Relaxed structures: Co2Ge

In Co2Ge, the spins of the Co atoms were started parallel, alternating in sign from one plane of Co to the next, or absent. The atoms, the lattice and the sizes of the moments relaxed in each state.

Co2Ge (Pnma), spins ferromagnetic, relaxed in PBEsol:
{"group": "Pnma", "cell": {"a": 4.95, "b": 3.767, "c": 7.131}, "sites": [["Co", "4c", 0.0397, 0.25, 0.7787], ["Co", "4c", 0.1732, 0.25, 0.4356], ["Ge", "4c", 0.2009, 0.25, 0.1056]]}

Co2Ge (Pnma), spins ferromagnetic, relaxed in r2SCAN (doubtful):
{"group": "Pnma", "cell": {"a": 4.985, "b": 3.821, "c": 7.145}, "sites": [["Co", "4c", 0.0362, 0.25, 0.7763], ["Co", "4c", 0.1745, 0.25, 0.4373], ["Ge", "4c", 0.2034, 0.25, 0.1045]]}

Co2Ge (Pnma), no spin, relaxed in PBEsol:
{"group": "Pnma", "cell": {"a": 4.937, "b": 3.753, "c": 7.154}, "sites": [["Co", "4c", 0.043, 0.25, 0.7787], ["Co", "4c", 0.1724, 0.25, 0.4347], ["Ge", "4c", 0.1993, 0.25, 0.1057]]}

Co2Ge (Pnma), no spin, relaxed in r2SCAN:
{"group": "Pnma", "cell": {"a": 4.957, "b": 3.75, "c": 7.177}, "sites": [["Co", "4c", 0.0448, 0.25, 0.7798], ["Co", "4c", 0.1713, 0.25, 0.4345], ["Ge", "4c", 0.2003, 0.25, 0.1063]]}
